Relaxed structures: Mg2CdHgTe4

Films of Mg2CdHgTe4 with (010) faces were cut to different thicknesses. Each has the bulk's composition, and bare surfaces. Indices refer to the conventional cell of the ordered crystal (Cm). The in-plane lattice was held at the bulk's, and all atoms relaxed.

The (010) surface of Mg2CdHgTe4 (Cm), 4.7 Å film, relaxed in PBE (VASP):
16
Lattice="8.0208 0 0 -2.7212 15.1772 0 0 0 15.3309" pbc="T T F"
Te 4.228 8.682 6.197
Te 1.506 1.102 6.301
Te 6.89 4.901 6.264
Te 1.47 12.46 6.251
Mg 1.096 3.643 7.332
Mg 6.452 7.429 7.304
Cd 3.785 11.247 7.294
Hg 1.106 15.04 7.353
Cd 5.146 3.659 8.037
Hg 2.466 7.451 7.978
Mg -0.265 11.231 7.998
Mg 5.092 15.018 8.027
Te 0.146 8.691 9.03
Te 5.589 1.093 9.134
Te 2.831 4.871 9.08
Te 5.529 12.489 9.067

The (010) surface of Mg2CdHgTe4 (Cm), 7.0 Å film, relaxed in PBE (VASP):
24
Lattice="8.0208 0 0 -2.7212 15.1772 0 0 0 17.6618" pbc="T T F"
Te 6.705 4.786 6.309
Te 4.049 8.531 6.27
Te 1.265 12.284 6.347
Te 1.248 0.989 6.352
Mg 1.115 3.674 6.978
Mg 6.507 7.448 6.97
Cd 3.773 11.235 6.99
Hg 0.982 14.997 7.016
Mg 0.174 0.168 8.831
Te 5.515 1.077 8.831
Cd 5.6 3.979 8.831
Te 2.818 4.842 8.831
Hg 3.061 7.783 8.831
Te 0.161 8.638 8.831
Mg 0.167 11.477 8.831
Te 5.519 12.482 8.831
Hg 0.982 14.997 10.646
Mg 1.115 3.674 10.684
Mg 6.507 7.448 10.692
Cd 3.773 11.235 10.672
Te 1.248 0.989 11.31
Te 1.265 12.284 11.314
Te 6.705 4.786 11.353
Te 4.049 8.531 11.392

The (010) surface of Mg2CdHgTe4 (Cm), 9.3 Å film, relaxed in PBE (VASP):
32
Lattice="8.0208 0 0 -2.7212 15.1772 0 0 0 19.9928" pbc="T T F"
Te 4.037 8.545 6.233
Te 1.306 0.995 6.278
Te 6.721 4.804 6.27
Te 1.288 12.302 6.28
Mg 1.035 3.609 7.139
Cd 3.723 11.201 7.116
Hg 0.985 14.973 7.113
Mg 6.385 7.392 7.161
Mg 0.147 0.087 8.641
Cd 5.478 3.88 8.634
Hg 2.786 7.681 8.611
Mg 0.097 11.467 8.663
Te 5.504 1.018 8.922
Te 5.468 12.442 8.932
Te 2.758 4.792 8.954
Te 0.05 8.642 8.965
Te 1.411 1.054 11.027
Te 1.397 12.381 11.039
Te 6.829 4.854 11.061
Te 4.143 8.607 11.071
Mg 1.458 3.878 11.329
Hg 4.147 0.093 11.382
Mg -1.214 7.675 11.352
Cd 4.118 11.469 11.359
Mg 5.025 14.98 12.832
Cd 5.084 3.612 12.877
Hg 2.346 7.384 12.88
Mg -0.326 11.198 12.854
Te 2.649 4.713 13.713
Te -0.055 8.583 13.714
Te 5.36 12.393 13.723
Te 5.397 0.956 13.759

The (010) surface of Mg2CdHgTe4 (Cm), 11.7 Å film, relaxed in PBE (VASP):
40
Lattice="8.0208 0 0 -2.7212 15.1772 0 0 0 22.3237" pbc="T T F"
Te 4.005 8.517 6.247
Te 1.22 0.954 6.335
Te 6.665 4.762 6.289
Te 1.233 12.259 6.328
Mg 1.013 3.602 7.078
Mg 6.387 7.38 7.081
Cd 3.704 11.186 7.065
Hg 0.923 14.944 7.071
Cd 5.486 3.893 8.724
Hg 2.843 7.689 8.696
Mg 0.113 0.089 8.753
Te 5.467 1.019 8.839
Mg 0.091 11.447 8.758
Te 2.751 4.788 8.863
Te 0.071 8.623 8.86
Te 5.463 12.44 8.854
Hg 4.059 0.067 11.162
Te 1.326 1.03 11.162
Mg 1.426 3.867 11.162
Te 6.779 4.821 11.162
Mg -1.214 7.652 11.162
Te 4.117 8.574 11.162
Cd 4.071 11.453 11.162
Te 1.336 12.339 11.162
Te 5.467 1.019 13.485
Te 2.751 4.788 13.46
Te 0.071 8.623 13.464
Te 5.463 12.44 13.47
Mg 0.113 0.089 13.57
Cd 5.486 3.893 13.6
Hg 2.843 7.689 13.628
Mg 0.091 11.447 13.566
Mg 1.013 3.602 15.246
Mg 6.387 7.38 15.243
Cd 3.704 11.186 15.259
Hg 0.923 14.944 15.253
Te 1.22 0.954 15.989
Te 6.665 4.762 16.035
Te 1.233 12.259 15.996
Te 4.005 8.517 16.077
